Relaxed structures: AgNCO

In AgNCO, one Ag atom in 8 was replaced by Zr, Hf or Ta. All runs used one cell of 32 atoms, in which the atoms and the lattice relaxed.

Ta substituting for Ag in AgNCO (P21/m), 1 in 8, spin-polarized, relaxed in r2SCAN+D3(BJ):
32
Lattice="-0.3048 6.0198 5.988 0.3206 -6.3003 6.3366 6.3877 -0.4552 6.1506" pbc="T T T"
C 1.096 -1.508 2.486
O 1.59 -1.483 3.563
N 2.641 1.314 4.949
Ag 0.039 -0.571 5.644
Ag -0.148 2.94 6.075
Ta 0.164 -3.22 6.249
Ag 3.198 -0.298 6.156
Ag 6.357 -0.024 6.669
N 3.754 -1.909 7.364
N 0.294 4.516 7.38
N 0.512 -2.527 8.098
C 4.059 -1.958 8.527
O 1.712 0.765 8.59
O 4.805 0.888 8.75
O 2.338 -4.881 8.988
C 0.929 -2.228 9.182
O 4.378 -2.015 9.662
C 2.126 0.831 9.696
O 4.379 4.659 9.711
C 5.3 0.912 9.826
C 2.657 -4.938 10.123
O 1.343 -1.948 10.245
N 6.205 -4.369 10.552
N 2.533 0.898 10.823
N 5.797 0.909 10.921
Ag 2.841 2.556 12.078
Ag 3.206 -0.438 12.319
Ag 3.57 -3.431 12.559
N 3.879 -1.774 13.814
O 5.068 1.072 14.393
C 4.285 -1.707 14.942
C 5.482 1.352 15.455

Ta substituting for Ag in AgNCO (P21/m), 1 in 8, spin-polarized, relaxed in rVV10:
32
Lattice="-0.344 6.04 6.1146 0.089 -6.4733 6.6094 6.2835 -0.4391 6.2157" pbc="T T T"
C 0.994 -1.561 2.531
O 1.511 -1.565 3.61
N 2.659 1.314 5.049
Ag -0.026 -0.684 5.796
Ag -0.236 2.912 6.238
Ag 3.078 -0.328 6.289
Ta -0.019 -3.345 6.486
Ag 6.182 0.028 6.781
N 3.497 -1.969 7.528
N 0.123 4.516 7.553
N 0.288 -2.713 8.368
C 3.816 -2.019 8.698
O 1.503 0.606 8.868
O 4.645 0.909 8.968
O 2.107 -5.047 9.343
C 0.682 -2.412 9.476
O 4.138 -2.082 9.844
O 4.309 4.779 9.824
C 1.951 0.692 9.971
C 5.162 0.905 10.047
C 2.429 -5.11 10.489
O 1.076 -2.134 10.557
N 5.957 -4.416 10.819
N 2.401 0.785 11.092
N 5.689 0.868 11.14
Ag 2.6 2.482 12.352
Ag 2.95 -0.544 12.651
Ag 3.301 -3.571 12.949
N 3.5 -1.874 14.21
O 4.825 1.045 14.745
C 3.95 -1.781 15.331
C 5.219 1.323 15.826

Ta substituting for Ag in AgNCO (P21/m), 1 in 8, spin-polarized, relaxed in HSE06+D3(BJ):
32
Lattice="-0.3341 6.1301 5.9578 0.2603 -6.3304 6.2142 6.6112 -0.3905 6.0262" pbc="T T T"
Ag 0.062 0.446 0.561
C 1.13 -1.553 2.436
O 1.652 -1.547 3.494
N 2.765 1.376 4.857
Ag 3.162 -3.418 5.99
Ag -0.185 3.015 6.022
Ag 3.287 -0.245 6.056
Ta 0.112 -3.215 6.15
N 3.809 -1.867 7.255
N 0.26 4.599 7.323
N 0.459 -2.443 7.959
C 4.141 -1.907 8.404
O 1.751 0.963 8.477
O 4.922 1.056 8.619
O 2.359 -4.862 8.796
C 0.893 -2.117 9.026
O 4.475 -1.959 9.531
C 2.174 0.997 9.575
O 4.489 4.677 9.593
C 5.444 1.062 9.676
C 2.694 -4.914 9.922
O 1.319 -1.811 10.068
N 6.376 -4.378 10.367
N 2.594 1.038 10.694
N 5.98 1.04 10.747
Ag 6.512 -0.937 11.551
Ag 3.25 -0.346 12.142
Ag 3.673 -3.403 12.337
N 3.907 -1.729 13.59
O 5.182 1.12 14.216
C 4.327 -1.688 14.709
C 5.608 1.426 15.258
